Relaxed structures: CuGaSTe

The Cu and Ga atoms of CuGaSTe were arranged in different patterns on the sites that they share. All patterns used one cell of 16 atoms with 8 of these sites, and the atoms and the lattice relaxed.

CuGaSTe (C2), relaxed in PBEsol (GPAW):
{"group": "C2", "cell": {"a": 7.99, "b": 11.256, "c": 5.63, "beta": 134.79}, "sites": [["Cu", "2a", 0, 0.8493, 0], ["Cu", "2b", 0, 0.6507, 0.5], ["Ga", "2a", 0, 0.3652, 0], ["Ga", "2b", 0, 0.1348, 0.5], ["S", "4c", 0.2481, 0.25, 0.4981], ["Te", "4c", 0.2499, 0, 0.0244]]}

CuGaSTe (Pmm2), relaxed in PBEsol (GPAW):
{"group": "Pmm2", "cell": {"a": 3.942, "b": 4.027, "c": 5.661}, "sites": [["Cu", "1d", 0.5, 0.5, 0.7913], ["Ga", "1a", 0, 0, 0.2192], ["S", "1c", 0.5, 0, 0.9813], ["Te", "1b", 0, 0.5, 0.5082]]}
